Relaxed structures: ZrSnPtS6

In ZrSnPtS6, one S atom in 24 (site 2 of 6) was replaced by P, As or Sb. All runs used one cell of 36 atoms, in which the atoms and the lattice relaxed.

ZrSnPtS6 (P3m1), relaxed in rVV10:
{"group": "P3m1", "cell": {"a": 3.682, "c": 16.784}, "sites": [["Pt", "1a", 0, 0, 0.3329], ["S", "1b", "1/3", "2/3", 0.0987], ["S", "1b", "1/3", "2/3", 0.4052], ["S", "1b", "1/3", "2/3", 0.7459], ["S", "1c", "2/3", "1/3", 0.2608], ["S", "1c", "2/3", "1/3", 0.5707], ["S", "1c", "2/3", "1/3", 0.9188], ["Sn", "1a", 0, 0, 0.0087], ["Zr", "1a", 0, 0, 0.6583]]}

ZrSnPtS6 (P3m1), relaxed in HSE06+D3(BJ):
{"group": "P3m1", "cell": {"a": 3.582, "c": 16.284}, "sites": [["Pt", "1a", 0, 0, 0.6661], ["S", "1b", "1/3", "2/3", 0.2525], ["S", "1b", "1/3", "2/3", 0.5938], ["S", "1b", "1/3", "2/3", 0.9015], ["S", "1c", "2/3", "1/3", 0.0815], ["S", "1c", "2/3", "1/3", 0.4323], ["S", "1c", "2/3", "1/3", 0.7383], ["Sn", "1a", 0, 0, 0.9915], ["Zr", "1a", 0, 0, 0.3424]]}

P substituting for S (site 2 of 6) in ZrSnPtS6 (P3m1), 1 in 24, relaxed in r2SCAN+D3(BJ):
{"group": "P3m1", "cell": {"a": 7.276, "c": 16.376}, "sites": [["P", "1a", 0, 0, 0.8889], ["Pt", "1b", "1/3", "2/3", 0.677], ["Pt", "3d", 0.3328, 0.1664, 0.6748], ["S", "1a", 0, 0, 0.2534], ["S", "1a", 0, 0, 0.6019], ["S", "1c", "2/3", "1/3", 0.0687], ["S", "1c", "2/3", "1/3", 0.4313], ["S", "1c", "2/3", "1/3", 0.7461], ["S", "3d", 0.0015, 0.5007, 0.6032], ["S", "3d", 0.0057, 0.5029, 0.8942], ["S", "3d", 0.164, 0.3279, 0.7469], ["S", "3d", 0.1666, 0.3332, 0.0746], ["S", "3d", 0.1667, 0.3334, 0.4312], ["S", "3d", 0.5, 0, 0.2533], ["Sn", "1b", "1/3", "2/3", 0.9876], ["Sn", "3d", 0.3293, 0.1647, 0.9809], ["Zr", "1b", "1/3", "2/3", 0.3419], ["Zr", "3d", 0.3334, 0.1667, 0.3419]]}

P substituting for S (site 2 of 6) in ZrSnPtS6 (P3m1), 1 in 24, relaxed in rVV10:
{"group": "P3m1", "cell": {"a": 7.399, "c": 16.376}, "sites": [["P", "1a", 0, 0, 0.8892], ["Pt", "1b", "1/3", "2/3", 0.6747], ["Pt", "3d", 0.333, 0.1665, 0.6729], ["S", "1a", 0, 0, 0.2529], ["S", "1a", 0, 0, 0.5985], ["S", "1c", "2/3", "1/3", 0.0726], ["S", "1c", "2/3", "1/3", 0.4315], ["S", "1c", "2/3", "1/3", 0.746], ["S", "3d", 0.0001, 0.5001, 0.2529], ["S", "3d", 0.0011, 0.5005, 0.5996], ["S", "3d", 0.0055, 0.5027, 0.8939], ["S", "3d", 0.1643, 0.3285, 0.7466], ["S", "3d", 0.1666, 0.3332, 0.4315], ["S", "3d", 0.167, 0.3341, 0.0789], ["Sn", "1b", "1/3", "2/3", 0.9895], ["Sn", "3d", 0.3289, 0.1645, 0.983], ["Zr", "1b", "1/3", "2/3", 0.342], ["Zr", "3d", 0.3334, 0.1667, 0.3417]]}

As substituting for S (site 2 of 6) in ZrSnPtS6 (P3m1), 1 in 24, relaxed in r2SCAN+D3(BJ):
{"group": "P3m1", "cell": {"a": 7.285, "c": 16.444}, "sites": [["As", "1a", 0, 0, 0.8835], ["Pt", "1b", "1/3", "2/3", 0.6757], ["Pt", "3d", 0.333, 0.1665, 0.6737], ["S", "1a", 0, 0, 0.2542], ["S", "1a", 0, 0, 0.6012], ["S", "1c", "2/3", "1/3", 0.0707], ["S", "1c", "2/3", "1/3", 0.431], ["S", "1c", "2/3", "1/3", 0.7448], ["S", "3d", 0.0001, 0.5, 0.2541], ["S", "3d", 0.001, 0.5005, 0.6026], ["S", "3d", 0.005, 0.5025, 0.8957], ["S", "3d", 0.164, 0.328, 0.7454], ["S", "3d", 0.1667, 0.3333, 0.431], ["S", "3d", 0.1668, 0.3337, 0.0754], ["Sn", "1b", "1/3", "2/3", 0.9878], ["Sn", "3d", 0.3317, 0.1658, 0.9829], ["Zr", "1b", "1/3", "2/3", 0.3423], ["Zr", "3d", 0.3334, 0.1667, 0.3422]]}

As substituting for S (site 2 of 6) in ZrSnPtS6 (P3m1), 1 in 24, relaxed in rVV10:
{"group": "P3m1", "cell": {"a": 7.409, "c": 16.442}, "sites": [["As", "1a", 0, 0, 0.8827], ["Pt", "1b", "1/3", "2/3", 0.6735], ["Pt", "3d", 0.3332, 0.1666, 0.6717], ["S", "1a", 0, 0, 0.2537], ["S", "1a", 0, 0, 0.5978], ["S", "1c", "2/3", "1/3", 0.0747], ["S", "1c", "2/3", "1/3", 0.4313], ["S", "1c", "2/3", "1/3", 0.7447], ["S", "3d", 0.0002, 0.5001, 0.2537], ["S", "3d", 0.0007, 0.5003, 0.5991], ["S", "3d", 0.0047, 0.5023, 0.8953], ["S", "3d", 0.1642, 0.3285, 0.7451], ["S", "3d", 0.1666, 0.3332, 0.4313], ["S", "3d", 0.1675, 0.335, 0.0798], ["Sn", "1b", "1/3", "2/3", 0.9894], ["Sn", "3d", 0.3315, 0.1657, 0.9854], ["Zr", "1b", "1/3", "2/3", 0.3424], ["Zr", "3d", 0.3334, 0.1667, 0.342]]}

Sb substituting for S (site 2 of 6) in ZrSnPtS6 (P3m1), 1 in 24, spin-polarized, relaxed in r2SCAN+D3(BJ):
{"group": "P3m1", "cell": {"a": 7.252, "c": 17.158}, "sites": [["Pt", "1b", "1/3", "2/3", 0.6611], ["Pt", "3d", 0.3337, 0.1668, 0.6628], ["S", "1a", 0, 0, 0.2576], ["S", "1a", 0, 0, 0.5937], ["S", "1c", "2/3", "1/3", 0.0818], ["S", "1c", "2/3", "1/3", 0.428], ["S", "1c", "2/3", "1/3", 0.7324], ["S", "3d", 0.0004, 0.5002, 0.2578], ["S", "3d", 0.1665, 0.3331, 0.4283], ["S", "3d", 0.1679, 0.3358, 0.7313], ["S", "3d", 0.1694, 0.3389, 0.0847], ["S", "3d", 0.5001, 0.0001, 0.9094], ["S", "3d", 0.5012, 0.0025, 0.5931], ["Sb", "1a", 0, 0, 0.8813], ["Sn", "1b", "1/3", "2/3", 0.9951], ["Sn", "3d", 0.3312, 0.1656, 0.9983], ["Zr", "1b", "1/3", "2/3", 0.3432], ["Zr", "3d", 0.3334, 0.1667, 0.3427]]}

Sb substituting for S (site 2 of 6) in ZrSnPtS6 (P3m1), 1 in 24, spin-polarized, relaxed in rVV10:
{"group": "P3m1", "cell": {"a": 7.374, "c": 17.055}, "sites": [["Pt", "1b", "1/3", "2/3", 0.6616], ["Pt", "3d", 0.3338, 0.1669, 0.6627], ["S", "1a", 0, 0, 0.2567], ["S", "1a", 0, 0, 0.5915], ["S", "1c", "2/3", "1/3", 0.0849], ["S", "1c", "2/3", "1/3", 0.4289], ["S", "1c", "2/3", "1/3", 0.7344], ["S", "3d", 0.0006, 0.5003, 0.2571], ["S", "3d", 0.1664, 0.3328, 0.4293], ["S", "3d", 0.1673, 0.3346, 0.7333], ["S", "3d", 0.1712, 0.3425, 0.0874], ["S", "3d", 0.5001, 0.0001, 0.9058], ["S", "3d", 0.501, 0.002, 0.5913], ["Sb", "1a", 0, 0, 0.8781], ["Sn", "1b", "1/3", "2/3", 0.9928], ["Sn", "3d", 0.3314, 0.1657, 0.9996], ["Zr", "1b", "1/3", "2/3", 0.3434], ["Zr", "3d", 0.3335, 0.1668, 0.3426]]}
